Computed properties of Ti2VB6 (P6/mmm)

Ti2VB6 was derived from Ti2TaB6 (P6/mmm) by replacing Ta by V.

The geometry is from r2SCAN (our DFT code, 500 eV cutoff) under symmetry constraints. Single-point runs followed with RPA@r2SCAN (VASP). Values from PBEsol (our DFT code) follow a separate relaxation.

Computing times, on virtual CPUs of a shared AMD EPYC server
Method | k-points | One run
r2SCAN (our DFT code) | 7×7×9 | 17 s on 1 CPU
PBEsol (our DFT code) | 7×7×9 | 14 s on 1 CPU
r2SCAN-L (VASP) | 7×7×9 | not given
MS2 (GPAW) | 7×7×9 | not given
HSE06 (our DFT code) | 7×7×9 | 26 s on 4 CPUs
RPA@r2SCAN (VASP) | n/a | not given
PBEsol+DMFT (w2dynamics) | 18×12×12 | not given
One run is the wall time to compute the 9-atom cell from scratch, at fixed geometry with those k-points, plus any analysis of its bands, orbitals and charges, which differs between methods. The RPA's time for a cell covers about twenty starts of its program, on the primitive cell and several k-meshes, which count as one run. DMFT's k-points and times are for primitive cells, which can have fewer atoms, and one run covers its bands and all the iterations of its loop.

The RPA's numerical error is about 5 meV per atom in a crystal with a clear gap and 15 in one without, or at times three times that, so it doesn't resolve smaller differences. The resistivity is only the part that phonons cause in a perfect, ordered crystal, by the Boltzmann equation with harmonic phonons and no thermal expansion. In tests, half of 74 compounds measured 1.1 to 2 times r2SCAN's value, or 1.2 to 2.1 times PBEsol's, in part from their defects. A quarter measured more, carbides often several times as much, and a few about a third less than was computed. The mean over directions is the inverse of the mean conductivity, and is near a polycrystal's value.

data_Ti2VB6
_symmetry_space_group_name_H-M 'P6/mmm'
_symmetry_Int_Tables_number 191
_cell_length_a 5.216
_cell_length_b 5.216
_cell_length_c 3.151
_cell_angle_alpha 90
_cell_angle_beta 90
_cell_angle_gamma 120
loop_
_atom_site_label
_atom_site_fract_x
_atom_site_fract_y
_atom_site_fract_z
B1 0 0.3317 0.5
Ti1 0.3333 0.6667 0
V1 0 0 0

At 0 K, r2SCAN finds no imaginary vibration in a supercell of 144 atoms.

Method | Formation energy (eV/atom) | Volume per atom (Å³) | Resistivity from phonons at 300 K (mean over directions), in μΩ cm | Bulk modulus (GPa)
r2SCAN | −0.996 | 8.25 | 7.11 | n/a
PBEsol | −1.013 | 8.12 | 6.31 | 276
RPA@r2SCAN | −0.931 | n/a | n/a | n/a

It has no band gap in r2SCAN, and the states at the Fermi level are mainly V d and Ti d. It has none in HSE06 either. Dynamical mean-field theory (PBEsol+DMFT in w2dynamics; U = 3.7 eV and J = 0.57 eV on Ti d; U = 4.9 eV and J = 0.64 eV on V d) describes the paramagnet at 600 K. Such results depend on U and J. The paramagnet is a Fermi liquid. It has a mass enhancement of 1.1 and no large unscreened d moment.